Relaxed structures: Rh3Al

Films of Rh3Al with (100) faces were cut to different thicknesses. Each has the bulk's composition, and bare surfaces. The in-plane lattice was held at the bulk's, and all atoms relaxed.

The (100) surface of Rh3Al (I4/mmm), 3.8 Å film, relaxed in r2SCAN:
8
Lattice="3.8313 0 0 0 7.4457 0 0 0 14.9078" pbc="T T F"
Al 1.916 0 6.502
Rh 0 1.953 6.569
Rh 0 5.493 6.569
Rh 1.916 3.723 6.689
Rh 0 0 8.219
Rh 1.916 1.77 8.339
Rh 1.916 5.676 8.339
Al 0 3.723 8.406

The (100) surface of Rh3Al (I4/mmm), 3.8 Å film, relaxed in PBEsol:
8
Lattice="3.8129 0 0 0 7.4269 0 0 0 14.9078" pbc="T T F"
Al 1.906 0 6.464
Rh 0 1.971 6.576
Rh 0 5.456 6.576
Rh 1.906 3.713 6.716
Rh 0 0 8.192
Rh 1.906 1.743 8.332
Rh 1.906 5.684 8.332
Al 0 3.713 8.444

The (100) surface of Rh3Al (I4/mmm), 5.7 Å film, relaxed in r2SCAN:
12
Lattice="3.8313 0 0 0 7.4457 0 0 0 16.8156" pbc="T T F"
Al 1.916 0 6.53
Rh 0 1.862 6.556
Rh 1.916 3.723 6.646
Rh 0 5.584 6.556
Rh 0 0 8.408
Rh 1.916 1.821 8.408
Al 0 3.723 8.408
Rh 1.916 5.625 8.408
Rh 1.916 3.723 10.169
Al 1.916 0 10.285
Rh 0 1.862 10.259
Rh 0 5.584 10.259

The (100) surface of Rh3Al (I4/mmm), 5.7 Å film, relaxed in PBEsol:
12
Lattice="3.8129 0 0 0 7.4269 0 0 0 16.8156" pbc="T T F"
Al 1.906 0 6.523
Rh 0 1.866 6.566
Rh 0 5.561 6.566
Rh 1.906 3.713 6.653
Rh 0 0 8.408
Rh 1.906 1.817 8.408
Al 0 3.713 8.408
Rh 1.906 5.61 8.408
Rh 0 1.866 10.25
Rh 1.906 3.713 10.162
Rh 0 5.561 10.25
Al 1.906 0 10.293

The (100) surface of Rh3Al (I4/mmm), 7.6 Å film, relaxed in r2SCAN:
16
Lattice="3.8313 0 0 0 7.4457 0 0 0 18.7234" pbc="T T F"
Al 1.916 0 6.545
Rh 0 1.838 6.549
Rh 0 5.608 6.549
Rh 1.916 3.723 6.622
Rh 0 0 8.439
Rh 1.916 1.84 8.406
Al 0 3.723 8.354
Rh 1.916 5.606 8.406
Rh 0 1.883 10.318
Rh 1.916 3.723 10.284
Rh 0 5.563 10.318
Al 1.916 0 10.37
Rh 0 0 12.101
Rh 1.916 1.885 12.174
Al 0 3.723 12.178
Rh 1.916 5.561 12.174

The (100) surface of Rh3Al (I4/mmm), 7.6 Å film, relaxed in PBEsol:
16
Lattice="3.8129 0 0 0 7.4269 0 0 0 18.7234" pbc="T T F"
Al 1.906 0 6.542
Rh 0 1.856 6.567
Rh 1.906 3.713 6.632
Rh 0 5.571 6.567
Rh 0 0 8.429
Rh 1.906 1.841 8.408
Al 0 3.713 8.382
Rh 1.906 5.586 8.408
Al 1.906 0 10.341
Rh 0 1.873 10.316
Rh 1.906 3.713 10.294
Rh 0 5.554 10.316
Rh 0 0 12.092
Rh 1.906 1.857 12.156
Al 0 3.713 12.181
Rh 1.906 5.57 12.156
